Monoclinic Ni2V3SbO8 from first principles

The starting structure is that of Li2V3SbO8 (R-3m), with Li replaced by Ni.

Method
VASP relaxed the atoms and the lattice in PBE+U, with PBE PAW potentials (O, V_pv, Ni_pv, Sb), a 520 eV cutoff, Gaussian smearing of 0.05 eV, U = 3.25 eV on V d, U = 6.2 eV on Ni d and 4×4×2 k-points along the computed cell's own vectors. r2SCAN was run once at that geometry, with no U, from the same starting spins. The spins are collinear and spin–orbit coupling is left out, so no moment has an orbital part. An atom's moment is the part within a sphere round it, so the atoms' moments needn't add up to the cell's. In a test, such moments on V to Ni lay typically 0.2 to 0.4 μB from measured ordered moments. In a test, a search of spin orders like the one below ended with antiparallel spins for three in four known antiferromagnets, and with parallel ones for seven in eight ferromagnets.

Computing times, on virtual CPUs of a shared Intel Xeon server
Method | k-points | Work | Runs | Total CPU time
PBE+U (VASP) | 4×4×2 | 1 cell of 28 atoms, relaxed | 31 | 22 h
r2SCAN (VASP) | 4×4×2 | 1 cell of 28 atoms, fixed geometry | 1 | 2.8 h
A total includes any relaxation, mostly from another method's geometry, and further runs for band edges, spin states, other properties or references, whose cells and meshes can differ.

The relaxed crystal lies within 0.1 Å of the higher symmetry R-3m. In a test of crystals so near a higher symmetry, about one in twenty had stopped over 1 meV per atom short of its minimum. The PBE+U formation energy is against the pure elements, each relaxed by the same method but with no U on V or Ni. It includes the fitted corrections of Wang et al. (2021) that the Materials Project uses: −0.687 eV for each O, −1.700 eV for each V and −2.541 eV for each Ni. In a test on known compounds, such values lay typically 0.05 eV per atom from measured enthalpies, and over 0.18 in one case of ten. It doesn't show whether the crystal is stable against other compounds.

Results
Net spin moment of the 28-atom cell: PBE+U gives 0.00 μB, r2SCAN gives 0.00 μB
Formation energy: PBE+U gives −1.888 eV/atom
Volume: PBE+U gives 11.97 Å³ per atom

In PBE+U the state given has antiparallel spins that cancel, and a gap at the computed k-points. Its spins started with sizes of 3 μB on V and 3 μB on Ni. The cell was doubled to hold this order. The crystal was first relaxed from a start with parallel spins, and two other patterns of signs were then tried at that geometry. The lower lay 143 meV per atom of Ni or V below the first state, so it was relaxed in its turn and is the one given. The first had parallel spins, with a net moment of 20.00 μB for this cell. An order that wasn't tried may lie lower. The relaxation kept the symmetry of the atoms and their starting spins. Any distortions of under 0.02 Å were then averaged out. The crystal started in the space group R-3m and ended in C2. That change may belong to this one state at 0 K, and need not be seen in a sample.

Structure
The crystal is monoclinic (C2). Its 28-atom cell in extended XYZ format, in Å:
28
Lattice="6.0402 0 0 -3.0201 -1.7389 -5.3058 0 10.4587 -0.0083" pbc="T T T"
O 3.036 5.217 -4.122
O 3.036 8.732 -1.197
O 4.581 6.14 -1.146
O 1.446 6.148 -1.141
O 0.005 8.648 -1.158
O 0.005 5.301 -4.16
O -1.459 7.81 -4.172
O 1.446 7.801 -4.177
O 0.016 -0.013 -4.117
O 0.016 3.503 -1.193
O 1.561 0.91 -1.142
O 4.466 0.919 -1.137
O 3.026 3.418 -1.154
O 3.026 0.072 -4.156
O 1.561 2.58 -4.168
O -1.574 2.571 -4.173
V 3.013 0 0
V 1.522 6.106 -5.309
V 1.522 7.843 -0.01
V 6.033 5.229 -0.004
V -1.499 0.876 -5.304
V 4.542 2.614 -0.006
Ni 3.01 5.232 -2.021
Ni 3.01 8.717 -3.297
Ni -0.01 0.003 -2.017
Ni -0.01 3.488 -3.293
Sb -0.012 6.975 -2.659
Sb 3.008 1.745 -2.655

Spin moments in μB, in the same order of atoms:
PBE+U: 0.01 −0.01 0.02 0.05 −0.02 0.02 −0.02 −0.05 −0.01 0.01 −0.02 −0.05 0.02 −0.02 0.02 0.05 1.87 1.89 −1.89 −1.87 −1.89 1.89 1.79 −1.79 −1.79 1.79 0.00 0.00
r2SCAN: 0.03 −0.03 0.04 0.08 −0.04 0.05 −0.04 −0.08 −0.03 0.03 −0.04 −0.08 0.05 −0.04 0.04 0.08 1.77 1.80 −1.80 −1.76 −1.80 1.80 1.59 −1.59 −1.59 1.59 0.00 0.00